Relaxed structures: Be2SnSiAs4

Biaxial strain was applied to Be2SnSiAs4 in the (110) plane. Positive strain is tensile. The atoms and the rest of the lattice relaxed, so that the only stress is the imposed one.

Be2SnSiAs4 (I-4), relaxed in vdW-DF-cx (VASP):
{"group": "I-4", "cell": {"a": 5.481, "c": 11.0}, "sites": [["As", "8g", 0.2132, 0.2297, 0.8677], ["Be", "2a", 0, 0, 0], ["Be", "2d", 0, 0.5, 0.75], ["Si", "2c", 0, 0.5, 0.25], ["Sn", "2b", 0, 0, 0.5]]}

Be2SnSiAs4 (I-4), relaxed in r2SCAN+rVV10 (our DFT code):
{"group": "I-4", "cell": {"a": 5.457, "c": 10.94}, "sites": [["As", "8g", 0.2157, 0.2299, 0.8678], ["Be", "2a", 0, 0, 0], ["Be", "2d", 0, 0.5, 0.75], ["Si", "2c", 0, 0.5, 0.25], ["Sn", "2b", 0, 0, 0.5]]}

Be2SnSiAs4 (I-4), relaxed in HISS (our DFT code):
{"group": "I-4", "cell": {"a": 5.445, "c": 10.915}, "sites": [["As", "8g", 0.2182, 0.7695, 0.8682], ["Be", "2a", 0, 0, 0], ["Be", "2d", 0, 0.5, 0.75], ["Si", "2c", 0, 0.5, 0.25], ["Sn", "2b", 0, 0, 0.5]]}

Be2SnSiAs4 (I-4), -1.6% biaxial strain in the (110) plane, relaxed in HSE06 (our DFT code):
{"group": "C2", "cell": {"a": 7.604, "b": 10.781, "c": 5.442, "beta": 134.31}, "sites": [["As", "4c", 0.2153, 0.1329, 0.9857], ["As", "4c", 0.2305, 0.8686, 0.445], ["Be", "2a", 0, 0.9997, 0], ["Be", "2b", 0, 0.2496, 0.5], ["Si", "2b", 0, 0.7491, 0.5], ["Sn", "2a", 0, 0.4985, 0]]}

Be2SnSiAs4 (I-4), -1.6% biaxial strain in the (110) plane, relaxed in PBEsol (our DFT code):
{"group": "C2", "cell": {"a": 7.58, "b": 10.758, "c": 5.427, "beta": 134.28}, "sites": [["As", "4c", 0.2123, 0.1334, 0.9833], ["As", "4c", 0.2302, 0.8684, 0.4417], ["Be", "2a", 0, 0.9995, 0], ["Be", "2b", 0, 0.2494, 0.5], ["Si", "2b", 0, 0.7492, 0.5], ["Sn", "2a", 0, 0.4985, 0]]}

Be2SnSiAs4 (I-4), -1.6% biaxial strain in the (110) plane, relaxed in r2SCAN (our DFT code):
{"group": "C2", "cell": {"a": 7.617, "b": 10.801, "c": 5.451, "beta": 134.31}, "sites": [["As", "4c", 0.2157, 0.133, 0.9864], ["As", "4c", 0.2302, 0.8685, 0.4452], ["Be", "2a", 0, 0.9997, 0], ["Be", "2b", 0, 0.2497, 0.5], ["Si", "2b", 0, 0.7491, 0.5], ["Sn", "2a", 0, 0.4985, 0]]}

Be2SnSiAs4 (I-4), -1.6% biaxial strain in the (110) plane, relaxed in vdW-DF-cx (VASP):
{"group": "C2", "cell": {"a": 7.628, "b": 10.824, "c": 5.461, "beta": 134.28}, "sites": [["As", "4c", 0.2128, 0.1334, 0.9837], ["As", "4c", 0.2301, 0.8684, 0.4421], ["Be", "2a", 0, 0.9996, 0], ["Be", "2b", 0, 0.2494, 0.5], ["Si", "2b", 0, 0.7491, 0.5], ["Sn", "2a", 0, 0.4984, 0]]}

Be2SnSiAs4 (I-4), -1.6% biaxial strain in the (110) plane, relaxed in r2SCAN+rVV10 (our DFT code):
{"group": "C2", "cell": {"a": 7.595, "b": 10.765, "c": 5.436, "beta": 134.3}, "sites": [["As", "4c", 0.2152, 0.1331, 0.9859], ["As", "4c", 0.2302, 0.8685, 0.4446], ["Be", "2a", 0, 0.9997, 0], ["Be", "2b", 0, 0.2496, 0.5], ["Si", "2b", 0, 0.7491, 0.5], ["Sn", "2a", 0, 0.4984, 0]]}

Be2SnSiAs4 (I-4), -1.6% biaxial strain in the (110) plane, relaxed in HISS (our DFT code):
{"group": "C2", "cell": {"a": 7.576, "b": 10.743, "c": 5.422, "beta": 134.31}, "sites": [["As", "4c", 0.2174, 0.1327, 0.9876], ["As", "4c", 0.2308, 0.8688, 0.4476], ["Be", "2a", 0, 0.9997, 0], ["Be", "2b", 0, 0.2497, 0.5], ["Si", "2b", 0, 0.7491, 0.5], ["Sn", "2a", 0, 0.4985, 0]]}

Be2SnSiAs4 (I-4), -0.8% biaxial strain in the (110) plane, relaxed in HSE06 (our DFT code):
{"group": "C2", "cell": {"a": 7.666, "b": 10.869, "c": 5.453, "beta": 134.66}, "sites": [["As", "4c", 0.2155, 0.1325, 0.9857], ["As", "4c", 0.2304, 0.8683, 0.4456], ["Be", "2a", 0, 0.9999, 0], ["Be", "2b", 0, 0.2498, 0.5], ["Si", "2b", 0, 0.7496, 0.5], ["Sn", "2a", 0, 0.4993, 0]]}

Be2SnSiAs4 (I-4), -0.8% biaxial strain in the (110) plane, relaxed in PBEsol (our DFT code):
{"group": "C2", "cell": {"a": 7.642, "b": 10.845, "c": 5.436, "beta": 134.65}, "sites": [["As", "4c", 0.2125, 0.1328, 0.9832], ["As", "4c", 0.2299, 0.868, 0.442], ["Be", "2a", 0, 0.9998, 0], ["Be", "2b", 0, 0.2497, 0.5], ["Si", "2b", 0, 0.7496, 0.5], ["Sn", "2a", 0, 0.4992, 0]]}

Be2SnSiAs4 (I-4), -0.8% biaxial strain in the (110) plane, relaxed in r2SCAN (our DFT code):
{"group": "C2", "cell": {"a": 7.679, "b": 10.888, "c": 5.462, "beta": 134.66}, "sites": [["As", "4c", 0.2157, 0.1319, 0.4458], ["As", "4c", 0.2295, 0.8674, 0.0136], ["Be", "2a", 0, 0.0002, 0], ["Be", "2b", 0, 0.2502, 0.5], ["Si", "2b", 0, 0.7504, 0.5], ["Sn", "2a", 0, 0.5007, 0]]}

Be2SnSiAs4 (I-4), -0.8% biaxial strain in the (110) plane, relaxed in vdW-DF-cx (VASP):
{"group": "C2", "cell": {"a": 7.69, "b": 10.912, "c": 5.47, "beta": 134.64}, "sites": [["As", "4c", 0.213, 0.1328, 0.9836], ["As", "4c", 0.2299, 0.868, 0.4425], ["Be", "2a", 0, 0.9998, 0], ["Be", "2b", 0, 0.2497, 0.5], ["Si", "2b", 0, 0.7496, 0.5], ["Sn", "2a", 0, 0.4992, 0]]}

Be2SnSiAs4 (I-4), -0.8% biaxial strain in the (110) plane, relaxed in r2SCAN+rVV10 (our DFT code):
{"group": "C2", "cell": {"a": 7.656, "b": 10.853, "c": 5.446, "beta": 134.65}, "sites": [["As", "4c", 0.2154, 0.1326, 0.9858], ["As", "4c", 0.2301, 0.8681, 0.4451], ["Be", "2a", 0, 0.9999, 0], ["Be", "2b", 0, 0.2498, 0.5], ["Si", "2b", 0, 0.7496, 0.5], ["Sn", "2a", 0, 0.4992, 0]]}

Be2SnSiAs4 (I-4), -0.8% biaxial strain in the (110) plane, relaxed in HISS (our DFT code):
{"group": "C2", "cell": {"a": 7.638, "b": 10.83, "c": 5.433, "beta": 134.66}, "sites": [["As", "4c", 0.2177, 0.1322, 0.9876], ["As", "4c", 0.2307, 0.8685, 0.4482], ["Be", "2a", 0, 0.9999, 0], ["Be", "2b", 0, 0.2499, 0.5], ["Si", "2b", 0, 0.7496, 0.5], ["Sn", "2a", 0, 0.4993, 0]]}

Be2SnSiAs4 (I-4), +0.8% biaxial strain in the (110) plane, relaxed in HSE06 (our DFT code):
{"group": "C2", "cell": {"a": 7.701, "b": 11.044, "c": 5.476, "beta": 134.67}, "sites": [["As", "4c", 0.2166, 0.8677, 0.9865], ["As", "4c", 0.2305, 0.1317, 0.4468], ["Be", "2a", 0, 0.0001, 0], ["Be", "2b", 0, 0.7501, 0.5], ["Si", "2b", 0, 0.2504, 0.5], ["Sn", "2a", 0, 0.5007, 0]]}

Be2SnSiAs4 (I-4), +0.8% biaxial strain in the (110) plane, relaxed in PBEsol (our DFT code):
{"group": "C2", "cell": {"a": 7.674, "b": 11.02, "c": 5.458, "beta": 134.66}, "sites": [["As", "4c", 0.2134, 0.8673, 0.984], ["As", "4c", 0.23, 0.132, 0.4431], ["Be", "2a", 0, 0.0002, 0], ["Be", "2b", 0, 0.7502, 0.5], ["Si", "2b", 0, 0.2504, 0.5], ["Sn", "2a", 0, 0.5007, 0]]}

Be2SnSiAs4 (I-4), +0.8% biaxial strain in the (110) plane, relaxed in r2SCAN (our DFT code):
{"group": "C2", "cell": {"a": 7.714, "b": 11.064, "c": 5.486, "beta": 134.67}, "sites": [["As", "4c", 0.2169, 0.8676, 0.9872], ["As", "4c", 0.2302, 0.1318, 0.4469], ["Be", "2a", 0, 0.0001, 0], ["Be", "2b", 0, 0.7501, 0.5], ["Si", "2b", 0, 0.2504, 0.5], ["Sn", "2a", 0, 0.5007, 0]]}

Be2SnSiAs4 (I-4), +0.8% biaxial strain in the (110) plane, relaxed in vdW-DF-cx (VASP):
{"group": "C2", "cell": {"a": 7.722, "b": 11.088, "c": 5.492, "beta": 134.65}, "sites": [["As", "4c", 0.2139, 0.8673, 0.9844], ["As", "4c", 0.23, 0.1319, 0.4435], ["Be", "2a", 0, 0.0002, 0], ["Be", "2b", 0, 0.7502, 0.5], ["Si", "2b", 0, 0.2504, 0.5], ["Sn", "2a", 0, 0.5007, 0]]}

Be2SnSiAs4 (I-4), +0.8% biaxial strain in the (110) plane, relaxed in r2SCAN+rVV10 (our DFT code):
{"group": "C2", "cell": {"a": 7.69, "b": 11.028, "c": 5.469, "beta": 134.66}, "sites": [["As", "4c", 0.2164, 0.8675, 0.9866], ["As", "4c", 0.2302, 0.1318, 0.4462], ["Be", "2a", 0, 0.0001, 0], ["Be", "2b", 0, 0.7501, 0.5], ["Si", "2b", 0, 0.2504, 0.5], ["Sn", "2a", 0, 0.5007, 0]]}

Be2SnSiAs4 (I-4), +0.8% biaxial strain in the (110) plane, relaxed in HISS (our DFT code):
{"group": "C2", "cell": {"a": 7.674, "b": 11.005, "c": 5.457, "beta": 134.67}, "sites": [["As", "4c", 0.2189, 0.8679, 0.9885], ["As", "4c", 0.2308, 0.1315, 0.4494], ["Be", "2a", 0, 0.0001, 0], ["Be", "2b", 0, 0.7501, 0.5], ["Si", "2b", 0, 0.2504, 0.5], ["Sn", "2a", 0, 0.5007, 0]]}

Be2SnSiAs4 (I-4), +1.6% biaxial strain in the (110) plane, relaxed in HSE06 (our DFT code):
{"group": "C2", "cell": {"a": 7.676, "b": 11.132, "c": 5.489, "beta": 134.35}, "sites": [["As", "4c", 0.2173, 0.8674, 0.9874], ["As", "4c", 0.2308, 0.1314, 0.4475], ["Be", "2a", 0, 0.0002, 0], ["Be", "2b", 0, 0.7501, 0.5], ["Si", "2b", 0, 0.2508, 0.5], ["Sn", "2a", 0, 0.5013, 0]]}

Be2SnSiAs4 (I-4), +1.6% biaxial strain in the (110) plane, relaxed in PBEsol (our DFT code):
{"group": "C2", "cell": {"a": 7.647, "b": 11.107, "c": 5.47, "beta": 134.32}, "sites": [["As", "4c", 0.2141, 0.867, 0.9849], ["As", "4c", 0.2303, 0.1316, 0.4437], ["Be", "2a", 0, 0.0003, 0], ["Be", "2b", 0, 0.7504, 0.5], ["Si", "2b", 0, 0.2507, 0.5], ["Sn", "2a", 0, 0.5013, 0]]}

Be2SnSiAs4 (I-4), +1.6% biaxial strain in the (110) plane, relaxed in r2SCAN (our DFT code):
{"group": "C2", "cell": {"a": 7.688, "b": 11.152, "c": 5.499, "beta": 134.34}, "sites": [["As", "4c", 0.2177, 0.8673, 0.9881], ["As", "4c", 0.2304, 0.1315, 0.4473], ["Be", "2a", 0, 0.0001, 0], ["Be", "2b", 0, 0.7501, 0.5], ["Si", "2b", 0, 0.2508, 0.5], ["Sn", "2a", 0, 0.5013, 0]]}

Be2SnSiAs4 (I-4), +1.6% biaxial strain in the (110) plane, relaxed in vdW-DF-cx (VASP):
{"group": "C2", "cell": {"a": 7.694, "b": 11.176, "c": 5.504, "beta": 134.32}, "sites": [["As", "4c", 0.2145, 0.8671, 0.9852], ["As", "4c", 0.2304, 0.1316, 0.4442], ["Be", "2a", 0, 0.0003, 0], ["Be", "2b", 0, 0.7504, 0.5], ["Si", "2b", 0, 0.2508, 0.5], ["Sn", "2a", 0, 0.5014, 0]]}

Be2SnSiAs4 (I-4), +1.6% biaxial strain in the (110) plane, relaxed in r2SCAN+rVV10 (our DFT code):
{"group": "C2", "cell": {"a": 7.665, "b": 11.115, "c": 5.482, "beta": 134.34}, "sites": [["As", "4c", 0.2171, 0.8673, 0.9875], ["As", "4c", 0.2305, 0.1315, 0.4469], ["Be", "2a", 0, 0.0001, 0], ["Be", "2b", 0, 0.7502, 0.5], ["Si", "2b", 0, 0.2508, 0.5], ["Sn", "2a", 0, 0.5014, 0]]}

Be2SnSiAs4 (I-4), +1.6% biaxial strain in the (110) plane, relaxed in HISS (our DFT code):
{"group": "C2", "cell": {"a": 7.649, "b": 11.092, "c": 5.47, "beta": 134.35}, "sites": [["As", "4c", 0.2197, 0.8676, 0.9895], ["As", "4c", 0.2311, 0.1312, 0.4502], ["Be", "2a", 0, 0.0001, 0], ["Be", "2b", 0, 0.7501, 0.5], ["Si", "2b", 0, 0.2508, 0.5], ["Sn", "2a", 0, 0.5013, 0]]}

Be2SnSiAs4 (I-4), +1.6% biaxial strain in the (110) plane, other dimensions held, relaxed in HSE06 (our DFT code):
{"group": "C2", "cell": {"a": 7.728, "b": 11.132, "c": 5.508, "beta": 134.55}, "sites": [["As", "4c", 0.2176, 0.8676, 0.9876], ["As", "4c", 0.2306, 0.1315, 0.4479], ["Be", "2a", 0, 0.0001, 0], ["Be", "2b", 0, 0.7501, 0.5], ["Si", "2b", 0, 0.2506, 0.5], ["Sn", "2a", 0, 0.5009, 0]]}

Be2SnSiAs4 (I-4), +1.6% biaxial strain in the (110) plane, other dimensions held, relaxed in PBEsol (our DFT code):
{"group": "C2", "cell": {"a": 7.704, "b": 11.107, "c": 5.491, "beta": 134.55}, "sites": [["As", "4c", 0.2144, 0.8673, 0.9851], ["As", "4c", 0.2301, 0.1318, 0.444], ["Be", "2a", 0, 0.0002, 0], ["Be", "2b", 0, 0.7502, 0.5], ["Si", "2b", 0, 0.2505, 0.5], ["Sn", "2a", 0, 0.5009, 0]]}

Be2SnSiAs4 (I-4), +1.6% biaxial strain in the (110) plane, other dimensions held, relaxed in r2SCAN (our DFT code):
{"group": "C2", "cell": {"a": 7.741, "b": 11.152, "c": 5.518, "beta": 134.55}, "sites": [["As", "4c", 0.218, 0.8675, 0.9883], ["As", "4c", 0.2303, 0.1317, 0.4478], ["Be", "2a", 0, 0.0001, 0], ["Be", "2b", 0, 0.75, 0.5], ["Si", "2b", 0, 0.2506, 0.5], ["Sn", "2a", 0, 0.5009, 0]]}

Be2SnSiAs4 (I-4), +1.6% biaxial strain in the (110) plane, other dimensions held, relaxed in vdW-DF-cx (VASP):
{"group": "C2", "cell": {"a": 7.752, "b": 11.176, "c": 5.525, "beta": 134.55}, "sites": [["As", "4c", 0.2149, 0.8673, 0.9854], ["As", "4c", 0.2302, 0.1318, 0.4447], ["Be", "2a", 0, 0.0002, 0], ["Be", "2b", 0, 0.7502, 0.5], ["Si", "2b", 0, 0.2505, 0.5], ["Sn", "2a", 0, 0.5009, 0]]}

Be2SnSiAs4 (I-4), +1.6% biaxial strain in the (110) plane, other dimensions held, relaxed in r2SCAN+rVV10 (our DFT code):
{"group": "C2", "cell": {"a": 7.718, "b": 11.115, "c": 5.501, "beta": 134.55}, "sites": [["As", "4c", 0.217, 0.8683, 0.4473], ["As", "4c", 0.2297, 0.1325, 0.0123], ["Be", "2a", 0, 0.9999, 0], ["Be", "2b", 0, 0.7499, 0.5], ["Si", "2b", 0, 0.2495, 0.5], ["Sn", "2a", 0, 0.4991, 0]]}

Be2SnSiAs4 (I-4), +1.6% biaxial strain in the (110) plane, other dimensions held, relaxed in HISS (our DFT code):
{"group": "C2", "cell": {"a": 7.699, "b": 11.092, "c": 5.488, "beta": 134.55}, "sites": [["As", "4c", 0.22, 0.8678, 0.9897], ["As", "4c", 0.231, 0.1314, 0.4506], ["Be", "2a", 0, 0.0001, 0], ["Be", "2b", 0, 0.75, 0.5], ["Si", "2b", 0, 0.2506, 0.5], ["Sn", "2a", 0, 0.5009, 0]]}
